Relaxed structures: Au5InGe

In Au5InGe, every Au atom was replaced by Cu, Zn or Ag. Each began in the structure of Au5InGe, and the atoms and the lattice relaxed within its symmetry.

Cu5InGe (P4/mmm), relaxed in PBEsol:
{"group": "P4/mmm", "cell": {"a": 3.944, "c": 6.312}, "sites": [["Cu", "1a", 0, 0, 0], ["Cu", "4i", 0, 0.5, 0.2832], ["Ge", "1b", 0, 0, 0.5], ["In", "1c", 0.5, 0.5, 0]]}

Zn5InGe (P4/mmm), unstable to distortion according to a learned potential, relaxed in PBEsol:
{"group": "P4/mmm", "cell": {"a": 4.021, "c": 7.475}, "sites": [["Ge", "1b", 0, 0, 0.5], ["In", "1c", 0.5, 0.5, 0], ["Zn", "1a", 0, 0, 0], ["Zn", "4i", 0, 0.5, 0.2778]]}

Ag5InGe (P4/mmm), relaxed in PBEsol:
{"group": "P4/mmm", "cell": {"a": 4.293, "c": 6.921}, "sites": [["Ag", "1a", 0, 0, 0], ["Ag", "4i", 0, 0.5, 0.2827], ["Ge", "1b", 0, 0, 0.5], ["In", "1c", 0.5, 0.5, 0]]}

Zn5InGe (P4/mmm), held on the lattice of Au5InGe, relaxed in r2SCAN:
{"group": "P4/mmm", "cell": {"a": 4.368, "c": 6.906}, "sites": [["Ge", "1b", 0, 0, 0.5], ["In", "1c", 0.5, 0.5, 0], ["Zn", "1a", 0, 0, 0], ["Zn", "4i", 0, 0.5, 0.2768]]}

Zn5InGe (P4/mmm), held on the lattice of Au5InGe, relaxed in PBEsol:
{"group": "P4/mmm", "cell": {"a": 4.33, "c": 6.851}, "sites": [["Ge", "1b", 0, 0, 0.5], ["In", "1c", 0.5, 0.5, 0], ["Zn", "1a", 0, 0, 0], ["Zn", "4i", 0, 0.5, 0.2771]]}
